Crystal record: MgHfIrZn (F-43m)

MgHfIrZn was built from MgTiIrZn (F-43m) by replacing Ti by Hf.

We optimised the atoms and lattice with plane-wave r2SCAN in our DFT code, keeping the symmetry. For comparison we relaxed it with PBEsol (our DFT code).

Computing times, on virtual CPUs of a shared AMD EPYC server
Method | k-points | One run
r2SCAN (our DFT code) | 11×11×11 | 35 s on 1 CPU
PBEsol (our DFT code) | 11×11×11 | 19 s on 1 CPU
r2SCAN-L (VASP) | 11×11×11 | not given
MS2 (GPAW) | 11×11×11 | not given
HSE06 (our DFT code) | 10×10×10 | 38 s on 8 CPUs
RPA@r2SCAN (VASP) | n/a | not given
One run is the wall time to compute the 4-atom cell from scratch, at fixed geometry with those k-points, plus any analysis of its bands, orbitals and charges, which differs between methods. The RPA's time for a cell covers about twenty starts of its program, on the primitive cell and several k-meshes, which count as one run.

The plasma energy is the unscreened one, from the bands' slopes on the Fermi surface, which was sampled on a fine grid of its own, and not on the k-mesh. It is not the plasmon's energy, which is shifted by transitions between bands. Among metals that have been measured, Drude fits to optical data mostly come within 10% of such values for simple and noble metals. They are up to about 40% lower for transition metals and their compounds, and lower still for strongly correlated ones. Spin-orbit coupling can matter with Hf and Ir: in tests on metals with 5d elements, it lowered the plasma energy by 5% typically and 17% at most. The resistivity is only the part that phonons cause in a perfect, ordered crystal, by the Boltzmann equation with harmonic phonons and no thermal expansion. In tests, half of 74 compounds measured 1.1 to 2 times r2SCAN's value, or 1.2 to 2.1 times PBEsol's, in part from their defects. A quarter measured more, carbides often several times as much, and a few about a third less than was computed. Spin-orbit coupling is left out, and can matter with Hf or Ir: in tests with Ta, W, Re, Ir and Pt, leaving it out put the resistivity 4 to 36% low.

The crystal is cubic (F-43m). Its primitive cell in POSCAR format:
MgHfIrZn
1.0
0 3.2076 3.2076
3.2076 0 3.2076
3.2076 3.2076 0
Mg Hf Zn Ir
1 1 1 1
Direct
0 0 0
0.5 0.5 0.5
0.25 0.25 0.25
0.75 0.75 0.75

At 0 K, r2SCAN finds no imaginary vibration in a supercell of 256 atoms. The RPA's numerical error is about 5 meV per atom in a crystal with a clear gap and 15 in one without, or at times three times that, so it doesn't resolve smaller differences. In RPA@r2SCAN (VASP), at the r2SCAN geometry, this crystal's formation energy from the elements is −0.476 eV/atom.

Formation energy (eV/atom): r2SCAN gives −0.539, PBEsol gives −0.464
Volume per atom (Å³): r2SCAN gives 16.50, PBEsol gives 16.28
Resistivity from phonons at 300 K (mean over directions), in μΩ cm: r2SCAN gives 27.4, PBEsol gives 28.5
Drude plasma energy (mean over directions), in eV: r2SCAN gives 4.83, PBEsol gives 4.73

It has no band gap in r2SCAN. It has none in HSE06 either.